Crystal record: Hf2Pd2Au (Cmcm)

The starting structure is a calculated one, made by putting other elements into a structure from the Materials Project or the Crystallography Open Database and relaxing it with the learned potential PET-OMat.

How was it computed?
Structure relaxed by r2SCAN in our DFT code. Also run on that structure: the hybrid HSE06 (our DFT code). Relaxed separately: PBEsol (our DFT code).

Computing times, on virtual CPUs of a shared AMD EPYC server
Method | k-points | One run
r2SCAN (our DFT code) | 7×7×7 | 1.8 min on 1 CPU
r2SCAN (VASP) | 7×7×7 | not given
PBEsol (our DFT code) | 7×7×7 | 65 s on 1 CPU
OFR2 (VASP) | 7×7×7 | not given
r2SCAN (our DFT code, second run) | 7×7×7 | 65 s on 1 CPU
HSE06 (our DFT code) | 7×7×7 | 58 s on 16 CPUs
HSE03 (our DFT code) | 7×7×7 | 52 s on 16 CPUs
One run is the wall time to compute the 10-atom cell from scratch, at fixed geometry with those k-points, plus any analysis of its bands, orbitals and charges, which differs between methods.

HSE06 tends to make a metal's bands too wide and its moments too large, so a GGA is often nearer to measurement. The density of states is a broadened average over interpolated bands, and can be 20% or more from the value at the Fermi level itself.

Where are the atoms?
The crystal is orthorhombic, Cmcm (No. 63), with a = 14.862 Å, b = 4.930 Å, c = 4.881 Å. Its sites are Pd 8g (0.1975, 0.269, 1/4); Hf 8g (0.3869, 0.263, 1/4); Au 4c (0, 0.290, 1/4).

What does the calculation predict?
Property | Method and value
Formation energy (eV/atom) | r2SCAN gives −0.728, PBEsol gives −0.717
Volume per atom (Å³) | r2SCAN gives 17.88, PBEsol gives 17.52
Bulk modulus (GPa) | PBEsol gives 167
Density of states at E_F (states/eV per atom) | r2SCAN gives 0.51, HSE06 gives 0.40, PBEsol gives 0.56
Shear modulus (GPa) | PBEsol gives 58
Debye temperature from elasticity (K) | PBEsol gives 257
Highest phonon at Γ (cm⁻¹) | PBEsol gives 174

It has no band gap in r2SCAN. It has none in HSE06 or HSE03 either.

What is known of its stability?
At 0 K, PBEsol finds no imaginary vibration at the zone centre. The machine-learned potential PET-MAD-S 1.6 relaxes the crystal into a higher symmetry, or very nearly so.